Relaxed structures: Cu3AuAg6

In Cu3AuAg6, every Ag atom was replaced by Li, Mg or Pd. Each began in the structure of Cu3AuAg6, and the atoms and the lattice relaxed within its symmetry.

Cu3AuLi6 (C2), relaxed in PBEsol (VASP):
{"group": "C2", "cell": {"a": 4.708, "b": 13.246, "c": 4.706, "beta": 113.31}, "sites": [["Au", "2b", 0, 0.1022, 0.5], ["Cu", "2a", 0, 0.4024, 0], ["Cu", "2a", 0, 0.5943, 0], ["Cu", "2b", 0, 0.9003, 0.5], ["Li", "2a", 0, 0.1978, 0], ["Li", "2a", 0, 0.8025, 0], ["Li", "2a", 0, 0.9987, 0], ["Li", "2b", 0, 0.3049, 0.5], ["Li", "2b", 0, 0.4996, 0.5], ["Li", "2b", 0, 0.6973, 0.5]]}

Cu3AuMg6 (Amm2), relaxed in PBEsol (VASP):
{"group": "Amm2", "cell": {"a": 4.479, "b": 4.479, "c": 16.901}, "sites": [["Au", "2b", 0.5, 0, 0.0931], ["Cu", "2a", 0, 0, 0.408], ["Cu", "2a", 0, 0, 0.5909], ["Cu", "2b", 0.5, 0, 0.9056], ["Mg", "2a", 0, 0, 0.1857], ["Mg", "2a", 0, 0, 0.8175], ["Mg", "2a", 0, 0, 0.9976], ["Mg", "2b", 0.5, 0, 0.3183], ["Mg", "2b", 0.5, 0, 0.4978], ["Mg", "2b", 0.5, 0, 0.6857]]}

Cu3AuPd6 (C2), relaxed in PBEsol (VASP):
{"group": "C2", "cell": {"a": 4.659, "b": 13.596, "c": 4.657, "beta": 109.02}, "sites": [["Au", "2b", 0, 0.0981, 0.5], ["Cu", "2a", 0, 0.4007, 0], ["Cu", "2a", 0, 0.5989, 0], ["Cu", "2b", 0, 0.8986, 0.5], ["Pd", "2a", 0, 0.2011, 0], ["Pd", "2a", 0, 0.8032, 0], ["Pd", "2a", 0, 0.9966, 0], ["Pd", "2b", 0, 0.3048, 0.5], ["Pd", "2b", 0, 0.4971, 0.5], ["Pd", "2b", 0, 0.7009, 0.5]]}

Cu3AuPd6 (C2), held on the lattice of Cu3AuAg6, relaxed in r2SCAN (VASP):
{"group": "C2", "cell": {"a": 4.851, "b": 14.12, "c": 4.848, "beta": 108.94}, "sites": [["Au", "2b", 0, 0.098, 0.5], ["Cu", "2a", 0, 0.3996, 0], ["Cu", "2a", 0, 0.5997, 0], ["Cu", "2b", 0, 0.8985, 0.5], ["Pd", "2a", 0, 0.2009, 0], ["Pd", "2a", 0, 0.804, 0], ["Pd", "2a", 0, 0.9965, 0], ["Pd", "2b", 0, 0.3051, 0.5], ["Pd", "2b", 0, 0.4968, 0.5], ["Pd", "2b", 0, 0.7009, 0.5]]}

Cu3AuPd6 (C2), held on the lattice of Cu3AuAg6, relaxed in PBEsol (VASP):
{"group": "C2", "cell": {"a": 4.8, "b": 13.967, "c": 4.793, "beta": 108.89}, "sites": [["Au", "2b", 0, 0.0982, 0.5], ["Cu", "2a", 0, 0.3997, 0], ["Cu", "2a", 0, 0.5997, 0], ["Cu", "2b", 0, 0.8985, 0.5], ["Pd", "2a", 0, 0.2011, 0], ["Pd", "2a", 0, 0.8034, 0], ["Pd", "2a", 0, 0.9968, 0], ["Pd", "2b", 0, 0.3045, 0.5], ["Pd", "2b", 0, 0.4971, 0.5], ["Pd", "2b", 0, 0.701, 0.5]]}
